Relaxed structures: MgCNi3

In MgCNi3, every Mg atom was replaced by Al, Zn or Pb. Each began in the structure of MgCNi3, and the atoms and the lattice relaxed within its symmetry.

PbCNi3 (Pm-3m), unstable to distortion according to a learned potential, relaxed in PBE (Quantum ESPRESSO):
{"group": "Pm-3m", "cell": {"a": 3.953}, "sites": [["C", "1b", 0.5, 0.5, 0.5], ["Ni", "3c", 0, 0.5, 0.5], ["Pb", "1a", 0, 0, 0]]}

PbCNi3 (Pm-3m), held on the lattice of MgCNi3, spin-polarized, relaxed in PBE (Quantum ESPRESSO):
{"group": "Pm-3m", "cell": {"a": 3.819}, "sites": [["C", "1b", 0.5, 0.5, 0.5], ["Ni", "3c", 0, 0.5, 0.5], ["Pb", "1a", 0, 0, 0]]}
